Relaxed structures: Ti6MoFe

In Ti6MoFe, a fraction x of the Fe atoms was replaced by Ni. Every composition used one cell of 16 atoms with 2 of these sites, and the atoms and the lattice relaxed.

Ti6MoFe (Fmmm), relaxed in r2SCAN (VASP):
{"group": "Fmmm", "cell": {"a": 6.164, "b": 6.167, "c": 13.308}, "sites": [["Fe", "4b", 0, 0, 0.5], ["Mo", "4a", 0, 0, 0], ["Ti", "8i", 0, 0, 0.2495], ["Ti", "16j", 0.25, 0.25, 0.1094]]}

Ti6MoFe (Fmmm), relaxed in PBEsol (VASP):
{"group": "Fmmm", "cell": {"a": 6.093, "b": 6.097, "c": 13.113}, "sites": [["Fe", "4b", 0, 0, 0.5], ["Mo", "4a", 0, 0, 0], ["Ti", "8i", 0, 0, 0.2491], ["Ti", "16j", 0.25, 0.25, 0.1105]]}

Ti12Mo2FeNi (Cmmm), relaxed in PBEsol (VASP):
{"group": "Cmmm", "cell": {"a": 6.095, "b": 13.164, "c": 6.088}, "sites": [["Fe", "2b", 0, 0.5, 0], ["Mo", "2a", 0, 0, 0], ["Mo", "2c", 0, 0.5, 0.5], ["Ni", "2d", 0, 0, 0.5], ["Ti", "4i", 0, 0.2473, 0], ["Ti", "4j", 0, 0.2531, 0.5], ["Ti", "16r", 0.2451, 0.3881, 0.2455]]}

Ti6MoNi (I4/mmm), relaxed in r2SCAN (VASP):
{"group": "I4/mmm", "cell": {"a": 4.336, "c": 13.496}, "sites": [["Mo", "2a", 0, 0, 0], ["Ni", "2b", 0, 0, 0.5], ["Ti", "4e", 0, 0, 0.2457], ["Ti", "8g", 0, 0.5, 0.1125]]}

Ti6MoNi (I4/mmm), relaxed in PBEsol (VASP):
{"group": "I4/mmm", "cell": {"a": 4.291, "c": 13.302}, "sites": [["Mo", "2a", 0, 0, 0], ["Ni", "2b", 0, 0, 0.5], ["Ti", "4e", 0, 0, 0.2458], ["Ti", "8g", 0, 0.5, 0.1134]]}
